V2FeIr3 (Cmmm)

The starting structure is a calculated one from the Alexandria database (agm005822577).

Structure relaxed by r2SCAN in our DFT code. Relaxed separately: PBEsol (our DFT code) and the machine-learned potential PET-OMat-S.

Computing times, on virtual CPUs of a shared AMD EPYC server
Method | k-points | One run
r2SCAN (our DFT code) | 11×11×11 | 3.2 min on 2 CPUs
PBEsol (our DFT code) | 11×11×11 | 2.8 min on 1 CPU
TM (VASP) | 11×11×11 | not given
r2SCAN+rVV10 (our DFT code) | 11×11×11 | 1.7 min on 2 CPUs
PET-OMat-S | n/a | under 1 s on 1 CPU
PBEsol+DMFT (w2dynamics) | 10×10×10 | not given
One run is the wall time to compute the 6-atom cell from scratch, at fixed geometry with those k-points, plus any analysis of its bands, orbitals and charges, which differs between methods. DMFT's k-points and times are for primitive cells, which can have fewer atoms, and one run covers its bands and all the iterations of its loop.

r2SCAN tends to overstate a metal's moments. The density of states is a broadened average over interpolated bands, and can be 20% or more from the value at the Fermi level itself. The spins were started parallel, and another order may lie lower.

The crystal is orthorhombic (Cmmm). Its primitive cell in POSCAR format:
V2FeIr3
1.0
1.9294 -5.8114 0
1.9294 5.8114 0
0 0 3.6141
V Fe Ir
2 1 3
Direct
0.6634 0.3366 0
0.3366 0.6634 0
0 0 0
0.5 0.5 0.5
0.8336 0.1664 0.5
0.1664 0.8336 0.5

Property | Method and value
Formation energy (eV/atom) | PBEsol gives −0.437, PET-OMat-S gives −0.422
Spin moment per atom (μB) | PBEsol gives 0.05
Volume per atom (Å³) | PBEsol gives 13.01, PET-OMat-S gives 13.35
Bulk modulus (GPa) | PBEsol gives 284, PET-OMat-S gives 224
Density of states at E_F (states/eV per atom) | PBEsol gives 0.78
Shear modulus (GPa) | PBEsol gives 162, PET-OMat-S gives 140
Debye temperature from elasticity (K) | PBEsol gives 453, PET-OMat-S gives 422
Highest phonon at Γ (cm⁻¹) | PBEsol gives 246, PET-OMat-S gives 250

The hybrid HSE06 in our DFT code has no result, as its electronic state failed the program's own checks. The hybrid HSE12 in our DFT code has no result, as its electronic state failed the program's own checks. Dynamical mean-field theory (PBEsol+DMFT in w2dynamics; U = 6.6 eV and J = 0.82 eV on Fe d; U = 4.9 eV and J = 0.64 eV on V d) describes the paramagnet at 600 K. Such results depend on U and J. The paramagnet is a Fermi liquid. It has a mass enhancement of 1.5 and unscreened d moments of up to 0.8 μB.

At 0 K, PBEsol finds no imaginary vibration at the zone centre.